Relaxed structures: Ta2O5

One point defect at a time was put into Ta2O5: Ti interstitial; P interstitial; K interstitial. The perfect cell has 28 atoms. Its lattice was held, and the atoms relaxed.

Ta2O5 (Cmmm), relaxed in r2SCAN (VASP):
{"group": "Cmmm", "cell": {"a": 3.846, "b": 13.055, "c": 3.865}, "sites": [["O", "2b", 0, 0.5, 0], ["O", "4i", 0, 0.1852, 0], ["O", "4j", 0, 0.3507, 0.5], ["Ta", "4i", 0, 0.3542, 0]]}

A neutral Ti interstitial in Ta2O5 (Cmmm), 28-atom cell, relaxed in r2SCAN (VASP):
29
Lattice="0 -7.7309 0 1.8719 -3.8654 -6.5421 7.6911 -3.8654 -0.0599" pbc="T T T"
O 8.621 -11.674 -5.831
O 8.64 -7.825 -5.838
O 4.736 -7.726 -5.762
O 4.787 -11.67 -5.515
Ta 6.625 -7.874 -5.365
Ta 6.675 -11.632 -5.198
O 2.895 -9.714 -5.163
Ta 2.869 -7.741 -5.245
O 6.786 -9.752 -5.084
O 6.866 -5.911 -5.138
O 2.81 -5.801 -5.025
Ta 2.855 -3.872 -4.793
O 6.366 -7.755 -3.373
O 7.131 -11.897 -3.314
O 2.796 -7.825 -3.293
Ti 7.64 -6.237 -3.301
O 1.555 -3.466 -3.264
Ta 2.821 -3.846 -1.701
O 6.678 -9.797 -1.602
O 6.7 -5.9 -1.558
O 2.878 -5.796 -1.481
O 2.992 -9.714 -1.39
Ta 6.69 -7.908 -1.402
Ta 2.858 -7.725 -1.424
Ta 6.792 -11.667 -1.298
O 1.019 -7.824 -0.889
O 4.817 -3.98 -0.908
O 4.757 -7.754 -0.761
O 0.932 -3.913 -0.827

A neutral Ti interstitial in Ta2O5 (Cmmm), 28-atom cell, relaxed in PBEsol (VASP):
29
Lattice="0 -7.7314 0 1.8718 -3.8657 -6.5235 7.6902 -3.8657 -0.0599" pbc="T T T"
O 8.621 -11.674 -5.813
O 8.644 -7.83 -5.819
O 4.735 -7.72 -5.75
O 4.78 -11.667 -5.516
Ta 6.632 -7.876 -5.356
Ta 6.672 -11.634 -5.188
Ta 2.871 -7.734 -5.22
O 6.782 -9.754 -5.075
O 2.899 -9.709 -5.145
O 6.86 -5.91 -5.125
O 2.811 -5.796 -5.008
Ta 2.843 -3.863 -4.795
O 6.392 -7.764 -3.361
O 7.155 -11.9 -3.308
O 2.804 -7.821 -3.274
Ti 7.636 -6.233 -3.308
O 1.558 -3.448 -3.252
Ta 2.813 -3.847 -1.68
O 6.66 -9.806 -1.599
O 6.686 -5.914 -1.581
O 2.873 -5.793 -1.475
O 2.989 -9.71 -1.376
Ta 6.692 -7.921 -1.39
Ta 2.856 -7.728 -1.397
Ta 6.79 -11.682 -1.305
O 1.01 -7.822 -0.87
O 4.813 -3.986 -0.909
O 4.762 -7.758 -0.754
O 0.932 -3.911 -0.824

A neutral P interstitial in Ta2O5 (Cmmm), 28-atom cell, relaxed in r2SCAN (VASP):
29
Lattice="0 -7.7309 0 1.8719 -3.8654 -6.5421 7.6911 -3.8654 -0.0599" pbc="T T T"
O 8.573 -11.608 -5.78
O 8.573 -7.725 -5.78
O 4.707 -11.738 -5.75
O 4.707 -7.596 -5.75
O 6.576 -9.667 -5.342
O 2.637 -5.801 -5.332
Ta 6.646 -11.605 -5.203
Ta 6.646 -7.729 -5.203
O 6.688 -5.801 -5.181
Ta 2.786 -7.643 -5.077
Ta 2.786 -3.96 -5.077
O 3.103 -9.667 -4.881
P 1.851 -9.667 -3.67
O 6.698 -11.533 -3.312
O 6.698 -7.801 -3.312
O 3.193 -7.328 -3.224
O 3.193 -4.275 -3.224
O 2.62 -9.667 -2.194
Ta 6.703 -11.593 -1.398
Ta 6.703 -7.741 -1.398
Ta 2.867 -7.646 -1.363
O 6.599 -5.801 -1.404
Ta 2.867 -3.957 -1.363
O 6.754 -9.667 -1.329
O 2.812 -5.801 -1.089
O 4.739 -7.863 -0.876
O 0.947 -7.774 -0.874
O 0.947 -3.828 -0.874
O 4.739 -3.74 -0.876

A neutral P interstitial in Ta2O5 (Cmmm), 28-atom cell, relaxed in PBEsol (VASP):
29
Lattice="0 -7.7314 0 1.8718 -3.8657 -6.5235 7.6902 -3.8657 -0.0599" pbc="T T T"
O 8.572 -11.612 -5.758
O 8.572 -7.723 -5.758
O 4.711 -11.74 -5.738
O 4.711 -7.595 -5.738
O 6.579 -9.667 -5.32
O 2.642 -5.802 -5.318
Ta 6.647 -11.605 -5.194
Ta 6.647 -7.73 -5.194
O 6.693 -5.802 -5.17
Ta 2.786 -7.648 -5.078
Ta 2.786 -3.956 -5.078
O 3.108 -9.667 -4.877
P 1.842 -9.667 -3.671
O 6.695 -11.543 -3.301
O 6.695 -7.791 -3.301
O 3.174 -7.34 -3.216
O 3.174 -4.264 -3.216
O 2.613 -9.667 -2.176
Ta 6.7 -11.593 -1.389
Ta 2.864 -7.651 -1.355
Ta 6.7 -7.742 -1.389
O 6.615 -5.802 -1.389
Ta 2.864 -3.952 -1.355
O 6.75 -9.667 -1.332
O 2.826 -5.802 -1.093
O 4.741 -7.861 -0.877
O 0.946 -7.762 -0.852
O 0.946 -3.842 -0.852
O 4.741 -3.743 -0.877

A neutral K interstitial in Ta2O5 (Cmmm), 28-atom cell, relaxed in r2SCAN (VASP):
{"group": "C2/m", "cell": {"a": 13.609, "b": 7.731, "c": 8.711, "beta": 122.12}, "sites": [["K", "2a", 0, 0, 0], ["O", "4i", 0.0149, 0.5, 0.3271], ["O", "4i", 0.016, 0, 0.322], ["O", "4i", 0.2349, 0, 0.1749], ["O", "4i", 0.2388, 0.5, 0.1762], ["O", "8j", 0.1103, 0.2496, 0.5929], ["O", "8j", 0.1231, 0.2519, 0.2442], ["O", "8j", 0.1373, 0.2488, 0.9079], ["Ta", "8j", 0.0168, 0.2521, 0.3254], ["Ta", "8j", 0.237, 0.2522, 0.1782]]}

A neutral K interstitial in Ta2O5 (Cmmm), 28-atom cell, relaxed in PBEsol (VASP):
{"group": "C2/m", "cell": {"a": 13.573, "b": 7.731, "c": 8.697, "beta": 122.0}, "sites": [["K", "2a", 0, 0, 0], ["O", "4i", 0.0141, 0.5, 0.327], ["O", "4i", 0.015, 0, 0.3215], ["O", "4i", 0.2347, 0, 0.1747], ["O", "4i", 0.2386, 0.5, 0.1762], ["O", "8j", 0.1106, 0.2495, 0.5927], ["O", "8j", 0.1223, 0.252, 0.2429], ["O", "8j", 0.1377, 0.2492, 0.9077], ["Ta", "8j", 0.0162, 0.252, 0.3253], ["Ta", "8j", 0.237, 0.2521, 0.1778]]}
